Crystal record: Mg2La2Sb2O (I4/mmm)

Mg2La2Sb2O was modelled from Mg2La2Sb2N (I4/mmm) by replacing N by O.

r2SCAN: meta-GGA DFT (our DFT code), gave the structure
HSE06: hybrid DFT (our DFT code), relaxed for itself
PBEsol: plane-wave DFT (our DFT code), relaxed for itself
MACE-MPA-0: machine-learned potential, relaxed for itself

Computing times, on virtual CPUs of a shared AMD EPYC server
Method | k-points | One run
r2SCAN (our DFT code) | 9×9×9 | 74 s on 1 CPU
PBEsol (our DFT code) | 9×9×9 | 44 s on 1 CPU
r2SCAN-L (VASP) | 9×9×9 | not given
r2SCAN+D3(BJ)-ATM (our DFT code) | 9×9×9 | 58 s on 1 CPU
HSE06 (our DFT code) | 7×7×7 | 81 s on 8 CPUs
MACE-MPA-0 | n/a | under 1 s on 1 CPU
One run is the wall time to compute the 7-atom cell from scratch, at fixed geometry with those k-points, plus any analysis of its bands, orbitals and charges, which differs between methods.

HSE06 tends to make a metal's bands too wide and its moments too large, so a GGA is often nearer to measurement. The density of states is a broadened average over interpolated bands, and can be 20% or more from the value at the Fermi level itself.

data_Mg2La2Sb2O
_symmetry_space_group_name_H-M 'I4/mmm'
_symmetry_Int_Tables_number 139
_cell_length_a 4.499
_cell_length_b 4.499
_cell_length_c 16.236
_cell_angle_alpha 90
_cell_angle_beta 90
_cell_angle_gamma 90
loop_
_atom_site_label
_atom_site_fract_x
_atom_site_fract_y
_atom_site_fract_z
O1 0 0 0
Mg1 0 0.5 0
Sb1 0 0 0.3723
La1 0 0 0.1647

Property | r2SCAN | HSE06 | PBEsol | MACE-MPA-0
Formation energy (eV/atom) | −1.535 | −1.498 | −1.408 | −1.424
Volume per atom (Å³) | 23.47 | 23.25 | 22.83 | 23.88
Bulk modulus (GPa) | 72 | 73 | 72 | 60
Density of states at E_F (states/eV per atom) | 0.55 | 0.46 | 0.57 | n/a
Shear modulus (GPa) | 43 | 45 | 42 | 30
Debye temperature from elasticity (K) | 311 | 316 | 306 | 261
Highest phonon at Γ (cm⁻¹) | n/a | n/a | 305 | 260

It has no band gap in r2SCAN, and the states at the Fermi level are mainly La d. It has none in HSE06 either.

At 0 K, PBEsol finds no imaginary vibration at the zone centre.